Relaxed structures: K2PbSSe

One point defect at a time was put into K2PbSSe: S vacancy; Se vacancy; S-on-Se antisite. The perfect cell has 30 atoms. Its lattice was held, and the atoms relaxed.

K2PbSSe (P-1), relaxed in HSE06:
{"group": "P-1", "cell": {"a": 4.365, "b": 9.123, "c": 9.588, "alpha": 75.99, "beta": 90.0, "gamma": 90.0}, "sites": [["K", "2i", 0.25, 0.1355, 0.5976], ["K", "2i", 0.25, 0.2961, 0.0996], ["Pb", "2i", 0.25, 0.5084, 0.6428], ["S", "2i", 0.2499, 0.7857, 0.6556], ["Se", "2i", 0.25, 0.634, 0.18]]}

K2PbSSe (started in P-1), relaxed in PBEsol (doubtful: it relaxed to a cell whose proportions differ from the given one's by over 8%):
{"group": "P2_1/m", "cell": {"a": 9.03, "b": 4.308, "c": 9.356, "beta": 103.11}, "sites": [["K", "2e", 0.137, 0.25, 0.3983], ["K", "2e", 0.297, 0.25, 0.901], ["Pb", "2e", 0.4898, 0.75, 0.6386], ["S", "2e", 0.2105, 0.75, 0.6553], ["Se", "2e", 0.3634, 0.75, 0.1807]]}

K2PbSSe (P-1), relaxed in r2SCAN:
{"group": "P-1", "cell": {"a": 4.357, "b": 9.072, "c": 9.488, "alpha": 76.76, "beta": 90.0, "gamma": 90.0}, "sites": [["K", "2i", 0.25, 0.705, 0.9019], ["K", "2i", 0.25, 0.863, 0.3985], ["Pb", "2i", 0.2501, 0.4912, 0.3585], ["S", "2i", 0.2501, 0.2121, 0.3444], ["Se", "2i", 0.25, 0.3636, 0.8206]]}

A neutral S vacancy in K2PbSSe (P-1), 30-atom cell, relaxed in HSE06:
29
Lattice="9.1233 -4.3653 -0.0323 -2.2886 4.3653 9.3108 -9.1233 -8.7306 0.0323" pbc="T T T"
K -3.115 -7.646 0.745
K -2.998 -3.109 0.818
K 6.212 -3.289 0.939
Se -6.385 -7.599 1.718
Se 2.819 -7.642 1.743
Se 2.967 -3.278 1.669
Pb -5.109 -5.479 3.144
S -2.779 -9.644 3.157
S -2.719 -1.211 3.304
Pb 3.78 -1.071 3.299
Pb 3.83 -5.472 3.382
K 0.34 -9.895 3.525
K 0.323 -1.151 3.836
K 0.384 -5.475 3.877
K -2.607 1.163 5.528
Pb -6.192 -3.728 5.604
Pb -6.168 -7.426 5.792
K -2.692 -8.02 5.98
S 0.399 -7.785 5.974
Pb 3.086 -3.268 6.05
S 0.419 1.128 6.051
S 0.453 -3.314 6.169
K -2.726 -2.808 6.201
Se 3.99 -1.038 7.546
Se -5.205 -5.478 7.613
Se -4.988 -0.888 7.747
K 0.814 -5.548 8.292
K 0.741 -1.039 8.347
K -8.495 -5.494 8.399

A neutral S vacancy in K2PbSSe (P-1), 30-atom cell, relaxed in PBEsol (doubtful: it relaxed to a cell whose proportions differ from the given one's by over 8%):
29
Lattice="9.0302 -4.308 0.0544 -2.177 4.308 9.0991 -9.0302 -8.6159 -0.0544" pbc="T T T"
K -3.069 -7.548 0.732
K -2.979 -3.113 0.736
K 6.155 -3.259 0.979
Se -6.298 -7.508 1.659
Se 2.775 -7.541 1.722
Se 2.92 -3.247 1.685
S -2.662 -9.536 3.088
Pb -5.006 -5.383 3.052
S -2.621 -1.22 3.188
Pb 3.802 -1.062 3.334
Pb 3.835 -5.41 3.38
K 0.408 -9.726 3.477
K 0.435 -5.406 3.745
K 0.386 -1.104 3.694
K -2.546 1.125 5.426
Pb -6.063 -3.587 5.503
Pb -6.048 -7.276 5.554
K -2.625 -7.889 5.854
S 0.423 -7.64 5.904
Pb 3.083 -3.233 5.896
S 0.448 1.138 5.927
S 0.465 -3.257 6.017
K -2.629 -2.854 5.993
Se -5.035 -5.403 7.437
Se 4.037 -1.051 7.414
Se -4.932 -0.986 7.462
K 0.831 -5.451 8.16
K -8.315 -5.413 8.175
K 0.82 -1.013 8.17

A neutral S vacancy in K2PbSSe (P-1), 30-atom cell, relaxed in r2SCAN:
29
Lattice="9.072 -4.3573 0.0345 -2.2079 4.3573 9.228 -9.072 -8.7146 -0.0345" pbc="T T T"
K -3.074 -7.636 0.716
K -2.972 -3.12 0.781
K 6.194 -3.288 0.967
Se -6.338 -7.591 1.663
Se 2.803 -7.634 1.731
Se 2.935 -3.276 1.682
S -2.711 -9.636 3.125
Pb -5.037 -5.465 3.079
S -2.664 -1.208 3.256
Pb 3.791 -1.074 3.33
Pb 3.83 -5.464 3.399
K 0.389 -9.861 3.494
K 0.419 -5.459 3.809
K 0.37 -1.132 3.76
Pb -6.103 -3.692 5.54
K -2.571 1.156 5.522
Pb -6.086 -7.399 5.685
K -2.648 -7.972 5.935
S 0.429 -7.754 5.952
Pb 3.103 -3.264 6.01
S 0.447 1.133 6.012
S 0.47 -3.301 6.115
K -2.668 -2.85 6.119
Se -5.094 -5.471 7.538
Se 4.032 -1.048 7.532
Se -4.917 -0.922 7.632
K -8.399 -5.478 8.3
K 0.844 -5.528 8.259
K 0.778 -1.038 8.303

A neutral Se vacancy in K2PbSSe (P-1), 30-atom cell, relaxed in HSE06:
29
Lattice="9.1233 -4.3653 -0.0323 -2.2886 4.3653 9.3108 -9.1233 -8.7306 0.0323" pbc="T T T"
K -2.863 -3.279 0.913
K -2.939 -7.521 0.975
K 6.007 -3.382 0.99
Se 2.988 -7.625 1.572
Se -6.18 -7.625 1.662
Se 2.794 -3.24 1.805
S -2.721 -9.828 3.066
S -2.752 -1.137 3.225
Pb -5.32 -5.386 3.278
S -2.741 -5.421 3.277
Pb 3.815 -0.993 3.318
Pb 3.795 -5.632 3.401
K 0.341 -9.849 3.673
K 0.362 -1.13 3.73
K 0.352 -5.413 3.795
K -2.568 -7.764 5.41
K -2.587 1.091 5.445
K -2.571 -3.163 5.55
S 0.474 -7.68 6.037
Pb 3.048 -3.242 5.989
Pb -6.11 -7.447 6.144
S 0.465 1.095 6.053
Pb -6.089 -3.543 6.187
S 0.495 -3.249 6.15
Se -5.169 -1.153 7.601
Se 3.924 -0.993 7.617
K 0.72 -5.491 8.317
K -8.751 -5.471 8.45
K 0.642 -1.033 8.392

A neutral Se vacancy in K2PbSSe (P-1), 30-atom cell, relaxed in PBEsol (doubtful: it relaxed to a cell whose proportions differ from the given one's by over 8%):
29
Lattice="9.0302 -4.308 0.0544 -2.177 4.308 9.0991 -9.0302 -8.6159 -0.0544" pbc="T T T"
K -2.9 -7.431 0.924
K -2.838 -3.233 0.856
K 5.941 -3.327 1.021
Se -6.122 -7.523 1.568
Se 2.938 -7.526 1.576
Se 2.76 -3.216 1.818
S -2.637 -9.697 2.995
S -2.664 -1.115 3.133
Pb -5.231 -5.322 3.188
S -2.652 -5.35 3.189
Pb 3.809 -0.967 3.34
Pb 3.793 -5.562 3.422
K 0.389 -9.715 3.561
K 0.402 -1.107 3.621
K 0.402 -5.341 3.667
K -2.501 -7.665 5.322
K -2.504 -3.116 5.441
K -2.525 1.079 5.361
Pb 3.067 -3.202 5.839
S 0.507 -7.578 5.914
Pb -5.983 -7.341 5.921
S 0.496 1.082 5.923
Pb -5.967 -3.505 5.977
S 0.515 -3.204 6.021
Se -5.019 -1.139 7.384
Se 3.991 -0.989 7.481
K -8.59 -5.412 8.204
K 0.798 -5.414 8.155
K 0.735 -1.017 8.23

A neutral Se vacancy in K2PbSSe (P-1), 30-atom cell, relaxed in r2SCAN:
29
Lattice="9.072 -4.3573 0.0345 -2.2079 4.3573 9.228 -9.072 -8.7146 -0.0345" pbc="T T T"
K -2.898 -7.516 0.932
K -2.824 -3.272 0.871
K 5.981 -3.367 1.009
Se -6.149 -7.615 1.591
Se 2.966 -7.615 1.581
Se 2.765 -3.242 1.811
S -2.667 -9.811 3.034
Pb -5.269 -5.387 3.226
S -2.685 -5.416 3.237
S -2.694 -1.126 3.179
Pb 3.814 -0.981 3.348
Pb 3.799 -5.625 3.429
K 0.383 -9.832 3.612
K 0.393 -5.397 3.72
K 0.397 -1.119 3.671
K -2.529 -7.758 5.396
K -2.552 1.091 5.44
K -2.533 -3.148 5.518
Pb 3.07 -3.239 5.942
S 0.508 -7.66 5.992
S 0.499 1.091 6.008
Pb -6.019 -7.421 6.059
Pb -6.004 -3.54 6.099
S 0.512 -3.241 6.108
Se -5.061 -1.143 7.513
Se 3.99 -1.008 7.587
K -8.667 -5.468 8.333
K 0.766 -5.477 8.274
K 0.695 -1.03 8.352

A neutral S-on-Se antisite in K2PbSSe (P-1), 30-atom cell, relaxed in HSE06:
30
Lattice="9.1233 -4.3653 -0.0323 -2.2886 4.3653 9.3108 -9.1233 -8.7306 0.0323" pbc="T T T"
K -2.954 -7.668 0.904
K -2.904 -3.277 0.924
K 6.16 -3.244 0.863
Se -6.209 -7.638 1.712
Se 2.951 -7.637 1.657
Se 2.913 -3.276 1.707
S -2.735 -9.832 3.184
S -2.734 -5.467 3.216
S -2.725 -1.072 3.18
Pb -5.294 -5.452 3.337
Pb 3.842 -5.47 3.326
Pb 3.831 -1.083 3.331
K 0.328 -9.834 3.726
K 0.341 -1.077 3.74
K 0.338 -5.456 3.752
K -2.586 -7.693 5.52
K -2.576 -3.225 5.517
K -2.592 1.091 5.545
Pb 3.031 -3.273 5.98
S 0.46 -7.647 6.087
Pb -6.102 -7.543 6.064
Pb -6.1 -3.371 6.064
S 0.472 -3.268 6.105
S 0.459 1.096 6.095
Se -5.193 -1.114 7.642
Se 3.933 -1.069 7.606
S -5.463 -5.456 7.714
K -8.554 -5.459 8.422
K 0.67 -5.463 8.365
K 0.664 -1.08 8.376

A neutral S-on-Se antisite in K2PbSSe (P-1), 30-atom cell, relaxed in PBEsol (doubtful: it relaxed to a cell whose proportions differ from the given one's by over 8%):
30
Lattice="9.0302 -4.308 0.0544 -2.177 4.308 9.0991 -9.0302 -8.6159 -0.0544" pbc="T T T"
K -2.915 -7.57 0.849
K -2.875 -3.233 0.873
K 6.099 -3.2 0.9
Se -6.153 -7.54 1.62
Se 2.907 -7.536 1.658
Se 2.876 -3.232 1.709
S -2.646 -9.701 3.103
S -2.642 -5.397 3.124
S -2.637 -1.059 3.095
Pb -5.201 -5.383 3.252
Pb 3.838 -5.4 3.337
Pb 3.828 -1.064 3.342
K 0.378 -9.702 3.617
K 0.389 -5.385 3.635
K 0.388 -1.067 3.627
K -2.529 -7.584 5.432
K -2.522 -3.191 5.425
K -2.535 1.077 5.452
Pb -5.988 -7.452 5.839
Pb -5.986 -3.318 5.84
Pb 3.045 -3.23 5.846
S 0.481 -7.545 5.965
S 0.487 -3.225 5.982
S 0.48 1.08 5.97
Se -5.04 -1.096 7.426
S -5.292 -5.385 7.491
Se 3.991 -1.057 7.479
K -8.369 -5.389 8.173
K 0.745 -5.39 8.206
K 0.742 -1.065 8.218

A neutral S-on-Se antisite in K2PbSSe (P-1), 30-atom cell, relaxed in r2SCAN:
30
Lattice="9.072 -4.3573 0.0345 -2.2079 4.3573 9.228 -9.072 -8.7146 -0.0345" pbc="T T T"
K -2.913 -7.655 0.863
K -2.869 -3.271 0.886
K 6.146 -3.236 0.892
Se -6.178 -7.625 1.642
Se 2.926 -7.623 1.659
Se 2.892 -3.269 1.708
S -2.68 -9.811 3.149
S -2.671 -1.07 3.141
S -2.679 -5.459 3.176
Pb 3.84 -5.46 3.344
Pb -5.243 -5.443 3.284
Pb 3.831 -1.079 3.349
K 0.37 -9.814 3.664
K 0.38 -5.448 3.686
K 0.381 -1.079 3.676
K -2.552 -7.672 5.513
K -2.547 -3.222 5.504
K -2.558 1.09 5.531
Pb 3.055 -3.267 5.945
S 0.485 -7.633 6.047
Pb -6.021 -7.532 5.957
Pb -6.019 -3.361 5.959
S 0.492 -3.264 6.065
S 0.485 1.093 6.051
S -5.344 -5.446 7.621
Se -5.084 -1.11 7.552
Se 3.987 -1.068 7.585
K -8.452 -5.451 8.311
K 0.714 -5.454 8.323
K 0.709 -1.077 8.334
